Relaxed structures: TaAsP

Films of TaAsP with (010) faces were cut to different thicknesses. Each has the bulk's composition, and bare surfaces. Indices refer to the conventional cell of the ordered crystal (C2/m). The in-plane lattice was held at the bulk's, and all atoms relaxed.

The (010) surface of TaAsP (C2/m), 5.0 Å film, relaxed in r2SCAN:
18
Lattice="8.4313 -0.0162 0 -2.6671 7.1369 0 0 0 16.3256" pbc="T T F"
P 5.006 0.754 6.455
As 0.3 1.587 6.483
As 5.464 5.534 6.483
P 0.758 6.367 6.455
Ta 4.356 3.197 6.642
Ta 1.408 3.924 6.642
Ta 6.917 0.368 8.163
As 2.516 2.076 8.163
P 6.234 2.853 8.163
P -0.469 4.268 8.163
As 3.248 5.045 8.163
Ta -1.153 6.753 8.163
Ta 4.356 3.197 9.684
Ta 1.408 3.924 9.684
As 0.3 1.587 9.843
As 5.464 5.534 9.843
P 5.006 0.754 9.87
P 0.758 6.367 9.87

The (010) surface of TaAsP (C2/m), 5.0 Å film, relaxed in PBEsol:
18
Lattice="8.4071 -0.0009 0 -2.6466 7.0849 0 0 0 16.3256" pbc="T T F"
P 4.974 0.788 6.508
As 0.277 1.541 6.538
As 5.484 5.543 6.538
P 0.786 6.296 6.508
Ta 4.336 3.212 6.631
Ta 1.425 3.872 6.631
Ta 6.888 0.38 8.163
As 2.562 2.049 8.163
P 6.203 2.85 8.163
P -0.442 4.234 8.163
As 3.199 5.035 8.163
Ta -1.127 6.704 8.163
Ta 4.336 3.212 9.695
Ta 1.425 3.872 9.695
P 4.974 0.788 9.818
As 0.277 1.541 9.788
As 5.484 5.543 9.788
P 0.786 6.296 9.818

The (010) surface of TaAsP (C2/m), 6.7 Å film, relaxed in r2SCAN:
24
Lattice="8.4313 -0.0162 0 -2.6671 7.1369 0 0 0 17.9884" pbc="T T F"
P 4.977 0.775 6.45
P 0.788 6.345 6.45
As 0.347 1.614 6.455
As 5.417 5.506 6.455
Ta 4.374 3.206 6.691
Ta 1.39 3.915 6.691
Ta 6.946 0.344 8.04
Ta -1.182 6.776 8.04
As 2.558 2.104 8.174
P 6.226 2.846 8.222
P -0.461 4.275 8.222
As 3.206 5.016 8.174
P 5.088 0.698 9.766
As 0.324 1.456 9.815
As 5.44 5.665 9.815
P 0.676 6.422 9.766
Ta 4.368 3.2 9.949
Ta 1.397 3.921 9.949
Ta 6.94 0.338 11.297
Ta -1.175 6.782 11.297
As 2.535 1.946 11.533
P 6.337 2.769 11.539
P -0.573 4.352 11.539
As 3.229 5.175 11.533

The (010) surface of TaAsP (C2/m), 6.7 Å film, relaxed in PBEsol:
24
Lattice="8.4071 -0.0009 0 -2.6466 7.0849 0 0 0 17.9884" pbc="T T F"
P 4.961 0.794 6.532
As 0.329 1.599 6.496
As 5.432 5.485 6.496
P 0.8 6.29 6.532
Ta 4.35 3.205 6.7
Ta 1.411 3.879 6.7
Ta 6.934 0.354 8.063
Ta -1.174 6.73 8.063
As 2.57 2.07 8.19
P 6.211 2.831 8.216
P -0.45 4.253 8.216
As 3.19 5.014 8.19
P 5.077 0.71 9.772
As 0.31 1.472 9.799
As 5.45 5.612 9.799
P 0.684 6.374 9.772
Ta 4.353 3.187 9.925
Ta 1.407 3.897 9.925
Ta 6.938 0.336 11.289
Ta -1.177 6.748 11.289
As 2.552 1.943 11.492
P 6.327 2.747 11.456
P -0.566 4.337 11.456
As 3.209 5.141 11.492

The (010) surface of TaAsP (C2/m), 8.3 Å film, relaxed in r2SCAN:
30
Lattice="8.4313 -0.0162 0 -2.6671 7.1369 0 0 0 19.6512" pbc="T T F"
P 4.99 0.769 6.386
As 0.334 1.608 6.449
As 5.43 5.513 6.449
P 0.774 6.351 6.386
Ta 4.397 3.2 6.664
Ta 1.367 3.921 6.664
Ta 6.92 0.342 8.056
As 2.563 2.09 8.113
As 3.201 5.031 8.113
Ta -1.156 6.778 8.056
P 6.251 2.83 8.178
P -0.487 4.291 8.178
P 5.089 0.702 9.826
As 0.282 1.394 9.826
Ta 4.353 3.222 9.826
Ta 1.411 3.898 9.826
As 5.483 5.727 9.826
P 0.675 6.418 9.826
As 2.563 2.09 11.538
P 6.251 2.83 11.473
P -0.487 4.291 11.473
As 3.201 5.031 11.538
Ta 6.92 0.342 11.595
Ta -1.156 6.778 11.595
Ta 4.397 3.2 12.987
Ta 1.367 3.921 12.987
As 0.334 1.608 13.202
As 5.43 5.513 13.202
P 4.99 0.769 13.265
P 0.774 6.351 13.265

The (010) surface of TaAsP (C2/m), 8.3 Å film, relaxed in PBEsol:
30
Lattice="8.4071 -0.0009 0 -2.6466 7.0849 0 0 0 19.6512" pbc="T T F"
P 4.975 0.783 6.49
As 0.303 1.597 6.51
As 5.457 5.487 6.51
P 0.785 6.301 6.49
Ta 4.374 3.2 6.683
Ta 1.386 3.884 6.683
Ta 6.914 0.349 8.099
As 2.575 2.061 8.139
As 3.185 5.023 8.139
Ta -1.153 6.735 8.099
P 6.233 2.817 8.193
P -0.472 4.267 8.193
P 5.068 0.722 9.826
As 0.276 1.415 9.826
Ta 4.336 3.211 9.826
Ta 1.424 3.873 9.826
As 5.485 5.669 9.826
P 0.692 6.362 9.826
As 2.575 2.061 11.512
P 6.233 2.817 11.458
P -0.472 4.267 11.458
As 3.185 5.023 11.512
Ta 6.914 0.349 11.552
Ta -1.153 6.735 11.552
Ta 4.374 3.2 12.968
Ta 1.386 3.884 12.968
As 0.303 1.597 13.141
As 5.457 5.487 13.141
P 4.975 0.783 13.162
P 0.785 6.301 13.162

The (010) surface of TaAsP (C2/m), 10.0 Å film, relaxed in r2SCAN:
36
Lattice="8.4313 -0.0162 0 -2.6671 7.1369 0 0 0 21.314" pbc="T T F"
P 4.983 0.776 6.397
As 0.344 1.598 6.437
As 5.421 5.523 6.437
P 0.781 6.344 6.397
Ta 4.391 3.208 6.652
Ta 1.373 3.913 6.652
Ta 6.926 0.341 8.053
As 2.574 2.091 8.107
As 3.19 5.03 8.107
Ta -1.162 6.78 8.053
P 6.246 2.835 8.162
P -0.482 4.286 8.162
P 5.062 0.717 9.794
As 0.279 1.424 9.775
Ta 4.367 3.228 9.847
Ta 1.397 3.893 9.847
As 5.485 5.697 9.775
P 0.702 6.404 9.794
Ta 6.946 0.316 11.467
As 2.603 2.136 11.539
P 6.251 2.827 11.52
P -0.487 4.293 11.52
As 3.161 4.984 11.539
Ta -1.182 6.804 11.467
P 5.067 0.709 13.152
As 0.308 1.469 13.207
As 5.456 5.651 13.207
P 0.697 6.411 13.152
Ta 4.387 3.203 13.261
Ta 1.377 3.917 13.261
Ta 6.923 0.336 14.662
Ta -1.158 6.784 14.662
As 2.539 1.963 14.876
P 6.331 2.768 14.917
P -0.566 4.353 14.917
As 3.226 5.158 14.876

The (010) surface of TaAsP (C2/m), 10.0 Å film, relaxed in PBEsol:
36
Lattice="8.4071 -0.0009 0 -2.6466 7.0849 0 0 0 21.314" pbc="T T F"
P 4.966 0.795 6.503
As 0.311 1.587 6.509
As 5.449 5.497 6.509
P 0.795 6.289 6.503
Ta 4.367 3.212 6.686
Ta 1.393 3.872 6.686
Ta 6.911 0.35 8.099
Ta -1.151 6.734 8.099
As 2.59 2.062 8.153
P 6.228 2.822 8.188
P -0.467 4.262 8.188
As 3.171 5.022 8.153
P 5.047 0.734 9.812
As 0.271 1.441 9.785
As 5.49 5.643 9.785
P 0.713 6.35 9.812
Ta 4.353 3.216 9.861
Ta 1.408 3.868 9.861
Ta 6.934 0.325 11.453
As 2.61 2.101 11.529
P 6.24 2.807 11.502
P -0.479 4.277 11.502
As 3.151 4.983 11.529
Ta -1.174 6.759 11.453
P 5.06 0.719 13.126
P 0.701 6.365 13.126
As 0.29 1.48 13.161
Ta 4.376 3.192 13.215
Ta 1.384 3.892 13.215
As 5.47 5.604 13.161
Ta 6.92 0.329 14.628
Ta -1.16 6.755 14.628
As 2.569 1.955 14.805
P 6.322 2.746 14.811
P -0.561 4.338 14.811
As 3.191 5.129 14.805
